Relaxed structures: LiAlS2

In LiAlS2, a fraction x of the S atoms was replaced by Se. Every composition used one cell of 8 atoms with 4 of these sites, and the atoms and the lattice relaxed.

Li2Al2Se3S (Pm), relaxed in PBE (GPAW):
{"group": "Pm", "cell": {"a": 6.873, "b": 3.971, "c": 7.127, "beta": 108.72}, "sites": [["Al", "1a", 0.9861, 0, 0.9573], ["Al", "1b", 0.4877, 0.5, 0.964], ["Li", "1a", 0.4972, 0, 0.541], ["Li", "1b", 0.0271, 0.5, 0.5319], ["S", "1b", 0.384, 0.5, 0.6453], ["Se", "1a", 0.3723, 0, 0.1215], ["Se", "1a", 0.8711, 0, 0.6199], ["Se", "1b", 0.8745, 0.5, 0.1192]]}
